Relaxed structures: Ti2IrPtSi4

Biaxial strain was applied to Ti2IrPtSi4 in the (100) plane. Positive strain is tensile. Indices refer to the conventional cell of the ordered crystal (Pm). The atoms and the rest of the lattice relaxed, so that the only stress is the imposed one.

Ti2IrPtSi4 (Pm), relaxed in LDA (VASP):
{"group": "Pm", "cell": {"a": 5.049, "b": 3.929, "c": 5.58, "beta": 91.67}, "sites": [["Ir", "1a", 0.639, 0, 0.3522], ["Pt", "1b", 0.1494, 0.5, 0.1415], ["Si", "1a", 0.1363, 0, 0.4181], ["Si", "1a", 0.3621, 0, 0.9614], ["Si", "1b", 0.6541, 0.5, 0.084], ["Si", "1b", 0.8471, 0.5, 0.5396], ["Ti", "1a", 0.858, 0, 0.8432], ["Ti", "1b", 0.3541, 0.5, 0.66]]}

Ti2IrPtSi4 (Pm), relaxed in SCAN (VASP):
{"group": "Pm", "cell": {"a": 5.078, "b": 3.962, "c": 5.563, "beta": 90.84}, "sites": [["Ir", "1a", 0.6407, 0, 0.3536], ["Pt", "1b", 0.1419, 0.5, 0.1408], ["Si", "1a", 0.143, 0, 0.4093], ["Si", "1a", 0.361, 0, 0.9729], ["Si", "1b", 0.6493, 0.5, 0.0927], ["Si", "1b", 0.8509, 0.5, 0.5295], ["Ti", "1a", 0.8577, 0, 0.8406], ["Ti", "1b", 0.3555, 0.5, 0.6606]]}

Ti2IrPtSi4 (Pm), -3% biaxial strain in the (100) plane, relaxed in LDA (VASP):
{"group": "Pm", "cell": {"a": 5.2, "b": 3.812, "c": 5.413, "beta": 91.08}, "sites": [["Ir", "1a", 0.639, 0, 0.3558], ["Pt", "1b", 0.1429, 0.5, 0.1389], ["Si", "1a", 0.1369, 0, 0.4195], ["Si", "1a", 0.3643, 0, 0.9634], ["Si", "1b", 0.6514, 0.5, 0.0808], ["Si", "1b", 0.851, 0.5, 0.5397], ["Ti", "1a", 0.8592, 0, 0.846], ["Ti", "1b", 0.3554, 0.5, 0.6559]]}

Ti2IrPtSi4 (Pm), -3% biaxial strain in the (100) plane, relaxed in SCAN (VASP):
{"group": "Pm", "cell": {"a": 5.232, "b": 3.842, "c": 5.397, "beta": 90.49}, "sites": [["Ir", "1a", 0.6379, 0, 0.358], ["Pt", "1b", 0.1361, 0.5, 0.1376], ["Si", "1a", 0.1437, 0, 0.4124], ["Si", "1a", 0.3627, 0, 0.9741], ["Si", "1b", 0.6476, 0.5, 0.0891], ["Si", "1b", 0.8553, 0.5, 0.5289], ["Ti", "1a", 0.8579, 0, 0.8438], ["Ti", "1b", 0.3587, 0.5, 0.6561]]}

Ti2IrPtSi4 (Pm), -1.5% biaxial strain in the (100) plane, relaxed in LDA (VASP):
{"group": "Pm", "cell": {"a": 5.12, "b": 3.87, "c": 5.496, "beta": 91.35}, "sites": [["Ir", "1a", 0.64, 0, 0.3541], ["Pt", "1b", 0.1465, 0.5, 0.1401], ["Si", "1a", 0.1365, 0, 0.4181], ["Si", "1a", 0.363, 0, 0.962], ["Si", "1b", 0.6524, 0.5, 0.0829], ["Si", "1b", 0.8491, 0.5, 0.5402], ["Ti", "1a", 0.8581, 0, 0.8449], ["Ti", "1b", 0.3544, 0.5, 0.6576]]}

Ti2IrPtSi4 (Pm), -1.5% biaxial strain in the (100) plane, relaxed in SCAN (VASP):
{"group": "Pm", "cell": {"a": 5.15, "b": 3.902, "c": 5.48, "beta": 90.77}, "sites": [["Ir", "1a", 0.6406, 0, 0.3563], ["Pt", "1b", 0.1406, 0.5, 0.1386], ["Si", "1a", 0.1422, 0, 0.4096], ["Si", "1a", 0.3616, 0, 0.9721], ["Si", "1b", 0.648, 0.5, 0.0921], ["Si", "1b", 0.8534, 0.5, 0.5307], ["Ti", "1a", 0.8564, 0, 0.8441], ["Ti", "1b", 0.3572, 0.5, 0.6566]]}

Ti2IrPtSi4 (Pm), +1.5% biaxial strain in the (100) plane, relaxed in LDA (VASP):
{"group": "Pm", "cell": {"a": 4.983, "b": 3.988, "c": 5.664, "beta": 91.78}, "sites": [["Ir", "1a", 0.637, 0, 0.3498], ["Pt", "1b", 0.1494, 0.5, 0.1436], ["Si", "1a", 0.1372, 0, 0.4206], ["Si", "1a", 0.3614, 0, 0.9624], ["Si", "1b", 0.6544, 0.5, 0.0835], ["Si", "1b", 0.8465, 0.5, 0.5368], ["Ti", "1a", 0.8588, 0, 0.84], ["Ti", "1b", 0.3553, 0.5, 0.6632]]}

Ti2IrPtSi4 (Pm), +1.5% biaxial strain in the (100) plane, relaxed in SCAN (VASP):
{"group": "Pm", "cell": {"a": 5.01, "b": 4.02, "c": 5.647, "beta": 90.76}, "sites": [["Ir", "1a", 0.6401, 0, 0.351], ["Pt", "1b", 0.1403, 0.5, 0.1424], ["Si", "1a", 0.1452, 0, 0.4117], ["Si", "1a", 0.3592, 0, 0.9749], ["Si", "1b", 0.6482, 0.5, 0.0925], ["Si", "1b", 0.8514, 0.5, 0.5263], ["Ti", "1a", 0.8574, 0, 0.836], ["Ti", "1b", 0.3581, 0.5, 0.6652]]}

Ti2IrPtSi4 (Pm), +3% biaxial strain in the (100) plane, relaxed in LDA (VASP):
{"group": "Pm", "cell": {"a": 4.919, "b": 4.047, "c": 5.748, "beta": 91.81}, "sites": [["Ir", "1a", 0.6333, 0, 0.3469], ["Pt", "1b", 0.1475, 0.5, 0.1465], ["Si", "1a", 0.1379, 0, 0.4255], ["Si", "1a", 0.3615, 0, 0.9642], ["Si", "1b", 0.6537, 0.5, 0.0815], ["Si", "1b", 0.8471, 0.5, 0.5325], ["Ti", "1a", 0.8608, 0, 0.8356], ["Ti", "1b", 0.3582, 0.5, 0.6674]]}

Ti2IrPtSi4 (Pm), +3% biaxial strain in the (100) plane, relaxed in SCAN (VASP):
{"group": "Pm", "cell": {"a": 4.953, "b": 4.08, "c": 5.731, "beta": 90.84}, "sites": [["Ir", "1a", 0.6398, 0, 0.3494], ["Pt", "1b", 0.1415, 0.5, 0.1428], ["Si", "1a", 0.1444, 0, 0.4128], ["Si", "1a", 0.3591, 0, 0.9755], ["Si", "1b", 0.6479, 0.5, 0.0932], ["Si", "1b", 0.8507, 0.5, 0.5248], ["Ti", "1a", 0.8582, 0, 0.8363], ["Ti", "1b", 0.3585, 0.5, 0.6652]]}

Ti2IrPtSi4 (Pm), +3% biaxial strain in the (100) plane, other dimensions held, relaxed in LDA (VASP):
{"group": "Pm", "cell": {"a": 5.049, "b": 4.047, "c": 5.748, "beta": 91.73}, "sites": [["Ir", "1a", 0.6411, 0, 0.3496], ["Pt", "1b", 0.1525, 0.5, 0.1415], ["Si", "1a", 0.1375, 0, 0.4158], ["Si", "1a", 0.3605, 0, 0.9648], ["Si", "1b", 0.6558, 0.5, 0.0887], ["Si", "1b", 0.844, 0.5, 0.5364], ["Ti", "1a", 0.8561, 0, 0.8412], ["Ti", "1b", 0.3526, 0.5, 0.6621]]}

Ti2IrPtSi4 (Pm), +3% biaxial strain in the (100) plane, other dimensions held, relaxed in SCAN (VASP):
{"group": "Pm", "cell": {"a": 5.078, "b": 4.08, "c": 5.731, "beta": 90.89}, "sites": [["Ir", "1a", 0.6432, 0, 0.3504], ["Pt", "1b", 0.1443, 0.5, 0.1421], ["Si", "1a", 0.1444, 0, 0.4073], ["Si", "1a", 0.3582, 0, 0.9774], ["Si", "1b", 0.6503, 0.5, 0.0971], ["Si", "1b", 0.8488, 0.5, 0.5249], ["Ti", "1a", 0.8549, 0, 0.8371], ["Ti", "1b", 0.3559, 0.5, 0.6637]]}
